Relaxed structures: CdTiO3

Biaxial strain was applied to CdTiO3 in the (0001) plane. Positive strain is tensile. The atoms and the rest of the lattice relaxed, so that the only stress is the imposed one.

CdTiO3 (R-3), -2% biaxial strain in the (0001) plane, relaxed in PBEsol (VASP):
{"group": "R-3", "cell": {"a": 5.137, "c": 15.16}, "sites": [["Cd", "6c", 0, 0, 0.3609], ["O", "18f", 0.0127, 0.3891, 0.4264], ["Ti", "6c", 0, 0, 0.1508]]}

CdTiO3 (R-3), -2% biaxial strain in the (0001) plane, relaxed in LDA (CP2K):
{"group": "R-3", "cell": {"a": 5.095, "c": 15.005}, "sites": [["Cd", "6c", 0, 0, 0.3621], ["O", "18f", 0.0137, 0.3903, 0.4264], ["Ti", "6c", 0, 0, 0.1508]]}

CdTiO3 (R-3), -1% biaxial strain in the (0001) plane, relaxed in PBEsol (VASP):
{"group": "R-3", "cell": {"a": 5.189, "c": 15.001}, "sites": [["Cd", "6c", 0, 0, 0.3622], ["O", "18f", 0.0124, 0.6226, 0.4262], ["Ti", "6c", 0, 0, 0.1503]]}

CdTiO3 (R-3), -1% biaxial strain in the (0001) plane, relaxed in LDA (CP2K):
{"group": "R-3", "cell": {"a": 5.147, "c": 14.84}, "sites": [["Cd", "6c", 0, 0, 0.3634], ["O", "18f", 0.0135, 0.391, 0.4262], ["Ti", "6c", 0, 0, 0.1502]]}

CdTiO3 (R-3), +1% biaxial strain in the (0001) plane, relaxed in PBEsol (VASP):
{"group": "R-3", "cell": {"a": 5.294, "c": 14.698}, "sites": [["Cd", "6c", 0, 0, 0.3645], ["O", "18f", 0.0115, 0.3903, 0.4258], ["Ti", "6c", 0, 0, 0.1492]]}

CdTiO3 (R-3), +1% biaxial strain in the (0001) plane, relaxed in LDA (CP2K):
{"group": "R-3", "cell": {"a": 5.251, "c": 14.526}, "sites": [["Cd", "6c", 0, 0, 0.3657], ["O", "18f", 0.0126, 0.3915, 0.4258], ["Ti", "6c", 0, 0, 0.1491]]}

CdTiO3 (R-3), +2% biaxial strain in the (0001) plane, relaxed in PBEsol (VASP):
{"group": "R-3", "cell": {"a": 5.346, "c": 14.554}, "sites": [["Cd", "6c", 0, 0, 0.3654], ["O", "18f", 0.0109, 0.3902, 0.4256], ["Ti", "6c", 0, 0, 0.1486]]}

CdTiO3 (R-3), +2% biaxial strain in the (0001) plane, relaxed in LDA (CP2K):
{"group": "R-3", "cell": {"a": 5.303, "c": 14.377}, "sites": [["Cd", "6c", 0, 0, 0.3668], ["O", "18f", 0.0121, 0.6208, 0.4256], ["Ti", "6c", 0, 0, 0.1485]]}

CdTiO3 (R-3), +2% biaxial strain in the (0001) plane, other dimensions held, relaxed in PBEsol (VASP):
{"group": "R-3", "cell": {"a": 5.346, "c": 14.848}, "sites": [["Cd", "6c", 0, 0, 0.3642], ["O", "18f", 0.0104, 0.3897, 0.4264], ["Ti", "6c", 0, 0, 0.1489]]}

CdTiO3 (R-3), +2% biaxial strain in the (0001) plane, other dimensions held, relaxed in LDA (CP2K):
{"group": "R-3", "cell": {"a": 5.303, "c": 14.681}, "sites": [["Cd", "6c", 0, 0, 0.3655], ["O", "18f", 0.0116, 0.6209, 0.4265], ["Ti", "6c", 0, 0, 0.149]]}
